Ba2BiVN4 (P4mm)

This crystal was derived from Ba2SbVN4 (P4mm; itself made from BaZrN2 by substitution) by replacing Sb by Bi.

How was it computed?
VASP relaxed the cell in r2SCAN, with PBE PAW potentials (N, V_sv, Ba_sv_GW, Bi_d), a 520 eV cutoff, Gaussian smearing of 0.1 eV. A copy was also relaxed with PBEsol (Quantum ESPRESSO) and the machine-learned potential PET-MAD-S 1.6.

Computing times, on virtual CPUs of a shared Intel Xeon server
Method | k-points | One run
r2SCAN (VASP) | 10×10×5 | not given
r2SCAN (GPAW) | 10×10×5 | 4.8 min on 8 CPUs
PBEsol (Quantum ESPRESSO) | 10×10×5 | not given
MS2 (GPAW) | 10×10×5 | 5.1 min on 8 CPUs
PET-MAD-S 1.6 | n/a | under 1 s on 1 CPU
One run is the wall time to compute the 8-atom cell from scratch, at fixed geometry with those k-points, plus any analysis of its bands, orbitals and charges, which differs between methods.

A machine-learned potential finds that this structure, once disturbed, distorts and gains at least 164 meV per atom. The density of states is a broadened average over interpolated bands, and can be 20% or more from the value at the Fermi level itself.

Where are the atoms?
The crystal is tetragonal (P4mm). Its primitive cell in extended XYZ format, in Å:
8
Lattice="4.0626 0 0 0 4.0626 0 0 0 8.7463" pbc="T T T"
N 0 0 7.466
N 2.031 2.031 1.73
N 0 2.031 3.892
N 2.031 0 3.892
V 2.031 2.031 3.431
Bi 0 0 5.186
Ba 0 0 1.711
Ba 2.031 2.031 7.678

What does the calculation predict?
Formation energy (eV/atom): r2SCAN gives −0.563, PBEsol gives −0.514, PET-MAD-S 1.6 gives −0.578
Volume per atom (Å³): r2SCAN gives 18.04, PBEsol gives 17.74, PET-MAD-S 1.6 gives 17.75
Bulk modulus (GPa): PET-MAD-S 1.6 gives 90
Density of states at E_F (states/eV per atom): r2SCAN gives 0.16, PBEsol gives 0.15

It has no band gap in r2SCAN, and the states at the Fermi level are mainly N p and V d. In GPAW, r2SCAN gives a formation energy of −0.489 eV/atom.

What is known of its stability?
At 0 K, PET-MAD-S 1.6 finds no imaginary vibration in a supercell of 32 atoms.